Relaxed structures: BaTi2O5

Biaxial strain was applied to BaTi2O5 in the (100) plane. Positive strain is tensile. The atoms and the rest of the lattice relaxed, so that the only stress is the imposed one.

BaTi2O5 (C2), relaxed in PBEsol (Quantum ESPRESSO):
{"group": "C2", "cell": {"a": 16.841, "b": 3.91, "c": 9.422, "beta": 103.03}, "sites": [["Ba", "2b", 0, 0.4956, 0.5], ["Ba", "4c", 0.1313, 0.4976, 0.9829], ["O", "2a", 0, 0.9862, 0], ["O", "4c", 0.0348, 0.4823, 0.2096], ["O", "4c", 0.0575, 0.9852, 0.7102], ["O", "4c", 0.1083, 0.9908, 0.4268], ["O", "4c", 0.1526, 0.9902, 0.1846], ["O", "4c", 0.175, 0.4895, 0.6619], ["O", "4c", 0.211, 0.9927, 0.8784], ["O", "4c", 0.2348, 0.4886, 0.399], ["Ti", "4c", 0.039, 0.0227, 0.2101], ["Ti", "4c", 0.1664, 0.9905, 0.6947], ["Ti", "4c", 0.2067, 0.9864, 0.3728]]}

BaTi2O5 (C2), -1.2% biaxial strain in the (100) plane, relaxed in PBEsol (Quantum ESPRESSO):
{"group": "C2", "cell": {"a": 16.995, "b": 3.863, "c": 9.309, "beta": 103.1}, "sites": [["Ba", "2b", 0, 0.4951, 0.5], ["Ba", "4c", 0.1312, 0.4959, 0.9804], ["O", "2a", 0, 0.9871, 0], ["O", "4c", 0.0353, 0.4856, 0.212], ["O", "4c", 0.0582, 0.9871, 0.7124], ["O", "4c", 0.109, 0.9905, 0.4288], ["O", "4c", 0.1517, 0.9906, 0.1827], ["O", "4c", 0.1753, 0.49, 0.6609], ["O", "4c", 0.2117, 0.9924, 0.8788], ["O", "4c", 0.2346, 0.4891, 0.3983], ["Ti", "4c", 0.039, 0.0164, 0.2108], ["Ti", "4c", 0.1662, 0.9907, 0.6934], ["Ti", "4c", 0.2061, 0.9877, 0.3718]]}

BaTi2O5 (C2), -2.4% biaxial strain in the (100) plane, relaxed in PBEsol (Quantum ESPRESSO):
{"group": "C2", "cell": {"a": 17.149, "b": 3.816, "c": 9.196, "beta": 103.15}, "sites": [["Ba", "2b", 0, 0.4942, 0.5], ["Ba", "4c", 0.1309, 0.4942, 0.9779], ["O", "2a", 0, 0.9886, 0], ["O", "4c", 0.0355, 0.4889, 0.2145], ["O", "4c", 0.059, 0.9893, 0.7144], ["O", "4c", 0.1096, 0.9908, 0.4305], ["O", "4c", 0.1506, 0.9913, 0.1807], ["O", "4c", 0.1761, 0.4909, 0.6599], ["O", "4c", 0.2124, 0.9922, 0.8795], ["O", "4c", 0.2344, 0.4902, 0.3977], ["Ti", "4c", 0.0391, 0.0073, 0.2115], ["Ti", "4c", 0.166, 0.9912, 0.6923], ["Ti", "4c", 0.2056, 0.9895, 0.3708]]}

BaTi2O5 (C2), -3.6% biaxial strain in the (100) plane, relaxed in PBEsol (Quantum ESPRESSO):
{"group": "C2", "cell": {"a": 17.315, "b": 3.769, "c": 9.083, "beta": 103.18}, "sites": [["Ba", "2b", 0, 0.4923, 0.5], ["Ba", "4c", 0.1307, 0.4923, 0.9755], ["O", "2a", 0, 0.9921, 0], ["O", "4c", 0.0356, 0.4922, 0.2172], ["O", "4c", 0.0597, 0.9922, 0.7163], ["O", "4c", 0.1101, 0.9922, 0.4321], ["O", "4c", 0.1494, 0.9922, 0.1788], ["O", "4c", 0.1767, 0.4922, 0.6589], ["O", "4c", 0.213, 0.9923, 0.8804], ["O", "4c", 0.2344, 0.4922, 0.397], ["Ti", "4c", 0.0391, 0.9929, 0.2123], ["Ti", "4c", 0.1657, 0.9922, 0.6915], ["Ti", "4c", 0.205, 0.9922, 0.3699]]}

BaTi2O5 (C2), -3.6% biaxial strain in the (100) plane, other dimensions held, relaxed in PBEsol (Quantum ESPRESSO):
{"group": "C2", "cell": {"a": 16.811, "b": 3.769, "c": 9.083, "beta": 102.58}, "sites": [["Ba", "2b", 0, 0.4924, 0.5], ["Ba", "4c", 0.1298, 0.4924, 0.975], ["O", "2a", 0, 0.992, 0], ["O", "4c", 0.0372, 0.4921, 0.2142], ["O", "4c", 0.0586, 0.9921, 0.7154], ["O", "4c", 0.1087, 0.9922, 0.4319], ["O", "4c", 0.1528, 0.9922, 0.1785], ["O", "4c", 0.1745, 0.4922, 0.6584], ["O", "4c", 0.2141, 0.9923, 0.8801], ["O", "4c", 0.2333, 0.4921, 0.3984], ["Ti", "4c", 0.0402, 0.9933, 0.2114], ["Ti", "4c", 0.1662, 0.9922, 0.6923], ["Ti", "4c", 0.2059, 0.9921, 0.3703]]}
